Relaxed structures: Mg2Pb3Se5

A uniaxial stress strained Mg2Pb3Se5 along [100]. Positive strain is tensile. Indices refer to the conventional cell of the ordered crystal (I4/mmm). On the cubic axes of the simpler crystal in which Mg and Pb aren't told apart, [100] is of the type <110>. The atoms and the rest of the lattice relaxed, so that the only stress is the imposed one.

Mg2Pb3Se5 (I4/mmm), unstable to distortion according to a learned potential, relaxed in PBE (VASP):
{"group": "I4/mmm", "cell": {"a": 4.277, "c": 29.419}, "sites": [["Mg", "4e", 0, 0, 0.2036], ["Pb", "2a", 0, 0, 0], ["Pb", "4e", 0, 0, 0.3936], ["Se", "2b", 0, 0, 0.5], ["Se", "4e", 0, 0, 0.1107], ["Se", "4e", 0, 0, 0.2933]]}

Mg2Pb3Se5 (I4/mmm), -1.6% uniaxial strain along [100], relaxed in PBE (VASP):
{"group": "Immm", "cell": {"a": 4.208, "b": 4.311, "c": 29.456}, "sites": [["Mg", "4j", 0, 0.5, 0.2963], ["Pb", "2b", 0, 0.5, 0.5], ["Pb", "4j", 0, 0.5, 0.1063], ["Se", "2d", 0, 0.5, 0], ["Se", "4j", 0, 0.5, 0.2067], ["Se", "4j", 0, 0.5, 0.3893]]}

Mg2Pb3Se5 (I4/mmm), -0.8% uniaxial strain along [100], relaxed in PBE (VASP):
{"group": "Immm", "cell": {"a": 4.243, "b": 4.294, "c": 29.439}, "sites": [["Mg", "4j", 0, 0.5, 0.2964], ["Pb", "2b", 0, 0.5, 0.5], ["Pb", "4j", 0, 0.5, 0.1064], ["Se", "2d", 0, 0.5, 0], ["Se", "4j", 0, 0.5, 0.2067], ["Se", "4j", 0, 0.5, 0.3893]]}

Mg2Pb3Se5 (I4/mmm), +0.8% uniaxial strain along [100], relaxed in PBE (VASP):
{"group": "Immm", "cell": {"a": 4.261, "b": 4.311, "c": 29.398}, "sites": [["Mg", "4i", 0, 0, 0.2036], ["Pb", "2a", 0, 0, 0], ["Pb", "4i", 0, 0, 0.3936], ["Se", "2c", 0, 0, 0.5], ["Se", "4i", 0, 0, 0.1107], ["Se", "4i", 0, 0, 0.2932]]}

Mg2Pb3Se5 (I4/mmm), +1.6% uniaxial strain along [100], relaxed in PBE (VASP):
{"group": "Immm", "cell": {"a": 4.245, "b": 4.345, "c": 29.375}, "sites": [["Mg", "4i", 0, 0, 0.2036], ["Pb", "2a", 0, 0, 0], ["Pb", "4i", 0, 0, 0.3935], ["Se", "2c", 0, 0, 0.5], ["Se", "4i", 0, 0, 0.1107], ["Se", "4i", 0, 0, 0.2932]]}

Mg2Pb3Se5 (I4/mmm), +1.6% uniaxial strain along [100], other dimensions held, relaxed in PBE (VASP):
{"group": "Immm", "cell": {"a": 4.277, "b": 4.345, "c": 29.419}, "sites": [["Mg", "4i", 0, 0, 0.2036], ["Pb", "2a", 0, 0, 0], ["Pb", "4i", 0, 0, 0.3934], ["Se", "2c", 0, 0, 0.5], ["Se", "4i", 0, 0, 0.1108], ["Se", "4i", 0, 0, 0.2932]]}
